Relaxed structures: AgCu8

Films of AgCu8 were cut with (0001) or (10-11) faces. Each has the bulk's composition, and bare surfaces. Indices refer to the conventional cell of the ordered crystal (R-3). On the cubic axes of the simpler crystal in which Cu and Ag aren't told apart, (0001) is of the type {111} and (10-11) is of the type {751}. The in-plane lattice was held at the bulk's, and all atoms relaxed.

AgCu8 (R-3), relaxed in r2SCAN+D4:
{"group": "R-3", "cell": {"a": 4.458, "c": 18.763}, "sites": [["Ag", "3a", 0, 0, 0], ["Cu", "6c", 0, 0, 0.3333], ["Cu", "18f", 0.0009, 0.6587, 0.887]]}

The (0001) surface of AgCu8 (R-3), 12.5 Å film, relaxed in r2SCAN:
18
Lattice="4.4789 0 0 -2.2395 3.8789 0 0 0 23.4923" pbc="T T F"
Cu 0.695 1.294 6.515
Cu -1.467 2.63 6.515
Cu 0.772 3.834 6.515
Cu 0 0 8.615
Ag 2.239 1.293 8.618
Cu 0 2.586 8.612
Cu -0.704 1.299 10.738
Cu 1.467 2.619 10.738
Cu -0.762 3.84 10.738
Cu 3.002 0.039 12.754
Cu 0.773 1.259 12.754
Cu 2.944 2.58 12.754
Cu 0 0 14.877
Cu 2.239 1.293 14.88
Ag 0 2.586 14.874
Cu 1.468 0.045 16.978
Cu 3.706 1.249 16.978
Cu 1.544 2.585 16.978

The (0001) surface of AgCu8 (R-3), 12.5 Å film, relaxed in PBEsol:
18
Lattice="4.458 0 0 -2.229 3.8607 0 0 0 23.4923" pbc="T T F"
Cu 0.697 1.287 6.536
Cu -1.463 2.613 6.536
Cu 0.766 3.821 6.536
Cu 0 0 8.629
Ag 2.229 1.287 8.631
Cu 0 2.574 8.627
Cu -0.705 1.292 10.741
Cu 1.463 2.604 10.741
Cu -0.758 3.825 10.741
Cu 2.987 0.035 12.751
Cu 0.766 1.257 12.751
Cu 2.934 2.569 12.751
Cu 0 0 14.863
Cu 2.229 1.287 14.866
Ag 0 2.574 14.861
Cu 1.463 0.04 16.956
Cu 3.692 1.247 16.956
Cu 1.532 2.573 16.956

The (0001) surface of AgCu8 (R-3), 12.5 Å film, relaxed in r2SCAN+D4:
18
Lattice="4.4584 0 0 -2.2292 3.8611 0 0 0 23.4923" pbc="T T F"
Cu 0.694 1.288 6.528
Cu -1.461 2.616 6.528
Cu 0.767 3.819 6.528
Cu 0 0 8.628
Ag 2.229 1.287 8.631
Cu 0 2.574 8.626
Cu -0.702 1.293 10.743
Cu 1.461 2.606 10.743
Cu -0.759 3.823 10.743
Cu 2.988 0.038 12.749
Cu 0.768 1.255 12.749
Cu 2.932 2.568 12.749
Cu 0 0 14.864
Cu 2.229 1.287 14.867
Ag 0 2.574 14.861
Cu 1.462 0.042 16.964
Cu 3.691 1.245 16.964
Cu 1.535 2.574 16.964

The (10-11) surface of AgCu8 (R-3), 7.6 Å film, relaxed in r2SCAN+D4:
18
Lattice="4.4584 0 0 -2.2292 6.3852 0 0 0 20.2193" pbc="T T F"
Cu 0.77 3.708 6.708
Cu 2.219 5.823 7.002
Cu 1.453 1.554 7.483
Cu 2.95 3.505 7.788
Ag -0.016 5.623 8.132
Cu 3.738 1.297 8.605
Cu 0.74 3.268 9.126
Cu 2.226 5.354 9.494
Cu 1.485 1.015 9.949
Cu 2.974 3.036 10.271
Cu 0.003 5.083 10.725
Cu 3.719 0.783 11.094
Cu 0.72 2.754 11.615
Ag 2.245 4.814 12.087
Cu 1.509 0.546 12.431
Cu 3.006 2.497 12.736
Cu 0.01 4.613 13.218
Cu 3.688 0.343 13.512
